Relaxed structures: In2SeS

Biaxial strain was applied to In2SeS in the (0001) plane. Positive strain is tensile. The atoms and the rest of the lattice relaxed, so that the only stress is the imposed one.

In2SeS (P-6m2), -1.6% biaxial strain in the (0001) plane, relaxed in PBE+D3(BJ) (GPAW):
{"group": "P-6m2", "cell": {"a": 3.881, "c": 16.59}, "sites": [["In", "2g", 0, 0, 0.4164], ["In", "2i", "2/3", "1/3", 0.084], ["S", "2g", 0, 0, 0.1551], ["Se", "2i", "2/3", "1/3", 0.3342]]}

In2SeS (P-6m2), -0.8% biaxial strain in the (0001) plane, relaxed in PBE+D3(BJ) (GPAW):
{"group": "P-6m2", "cell": {"a": 3.913, "c": 16.505}, "sites": [["In", "2g", 0, 0, 0.4159], ["In", "2i", "2/3", "1/3", 0.0845], ["S", "2g", 0, 0, 0.1548], ["Se", "2i", "2/3", "1/3", 0.3344]]}

In2SeS (P-6m2), +0.8% biaxial strain in the (0001) plane, relaxed in PBE+D3(BJ) (GPAW):
{"group": "P-6m2", "cell": {"a": 3.976, "c": 16.326}, "sites": [["In", "2g", 0, 0, 0.4149], ["In", "2i", "2/3", "1/3", 0.0855], ["S", "2g", 0, 0, 0.1543], ["Se", "2i", "2/3", "1/3", 0.3346]]}

In2SeS (P-6m2), +1.6% biaxial strain in the (0001) plane, relaxed in PBE+D3(BJ) (GPAW):
{"group": "P-6m2", "cell": {"a": 4.008, "c": 16.231}, "sites": [["In", "2g", 0, 0, 0.4143], ["In", "2i", "2/3", "1/3", 0.0861], ["S", "2g", 0, 0, 0.154], ["Se", "2i", "2/3", "1/3", 0.3347]]}

In2SeS (P-6m2), +1.6% biaxial strain in the (0001) plane, other dimensions held, relaxed in PBE+D3(BJ) (GPAW):
{"group": "P-6m2", "cell": {"a": 4.008, "c": 16.418}, "sites": [["In", "2g", 0, 0, 0.4151], ["In", "2i", "2/3", "1/3", 0.0853], ["S", "2g", 0, 0, 0.1528], ["Se", "2i", "2/3", "1/3", 0.3361]]}
